Relaxed structures: InAgSi2O6

Hydrostatic pressure was applied to InAgSi2O6. The atoms and the lattice relaxed at each pressure.

InAgSi2O6 (I-42m), unstable to distortion according to a learned potential, relaxed in PBE (GPAW):
{"group": "I-42m", "cell": {"a": 5.104, "c": 7.318}, "sites": [["Ag", "2b", 0, 0, 0.5], ["In", "2a", 0, 0, 0], ["O", "4c", 0, 0.5, 0], ["O", "8i", 0.1939, 0.1939, 0.7675], ["Si", "4d", 0, 0.5, 0.25]]}

InAgSi2O6 (I-42m), at 4 GPa, relaxed in PBE (GPAW):
{"group": "I-42m", "cell": {"a": 5.064, "c": 7.302}, "sites": [["Ag", "2b", 0, 0, 0.5], ["In", "2a", 0, 0, 0], ["O", "4c", 0, 0.5, 0], ["O", "8i", 0.194, 0.194, 0.767], ["Si", "4d", 0, 0.5, 0.25]]}

InAgSi2O6 (I-42m), at 4 GPa, relaxed in r2SCAN (VASP):
{"group": "I-42m", "cell": {"a": 4.995, "c": 7.237}, "sites": [["Ag", "2b", 0, 0, 0.5], ["In", "2a", 0, 0, 0], ["O", "4c", 0, 0.5, 0], ["O", "8i", 0.1966, 0.1966, 0.7664], ["Si", "4d", 0, 0.5, 0.25]]}

InAgSi2O6 (I-42m), at 8 GPa, relaxed in PBE (GPAW):
{"group": "I-42m", "cell": {"a": 5.03, "c": 7.283}, "sites": [["Ag", "2b", 0, 0, 0.5], ["In", "2a", 0, 0, 0], ["O", "4c", 0, 0.5, 0], ["O", "8i", 0.194, 0.194, 0.7667], ["Si", "4d", 0, 0.5, 0.25]]}

InAgSi2O6 (I-42m), at 8 GPa, relaxed in r2SCAN (VASP):
{"group": "I-42m", "cell": {"a": 4.967, "c": 7.217}, "sites": [["Ag", "2b", 0, 0, 0.5], ["In", "2a", 0, 0, 0], ["O", "4c", 0, 0.5, 0], ["O", "8i", 0.1966, 0.1966, 0.7661], ["Si", "4d", 0, 0.5, 0.25]]}

InAgSi2O6 (I-42m), at 12 GPa, relaxed in PBE (GPAW):
{"group": "I-42m", "cell": {"a": 4.999, "c": 7.262}, "sites": [["Ag", "2b", 0, 0, 0.5], ["In", "2a", 0, 0, 0], ["O", "4c", 0, 0.5, 0], ["O", "8i", 0.194, 0.194, 0.7663], ["Si", "4d", 0, 0.5, 0.25]]}

InAgSi2O6 (I-42m), at 12 GPa, relaxed in r2SCAN (VASP):
{"group": "I-42m", "cell": {"a": 4.941, "c": 7.196}, "sites": [["Ag", "2b", 0, 0, 0.5], ["In", "2a", 0, 0, 0], ["O", "4c", 0, 0.5, 0], ["O", "8i", 0.1966, 0.1966, 0.7658], ["Si", "4d", 0, 0.5, 0.25]]}
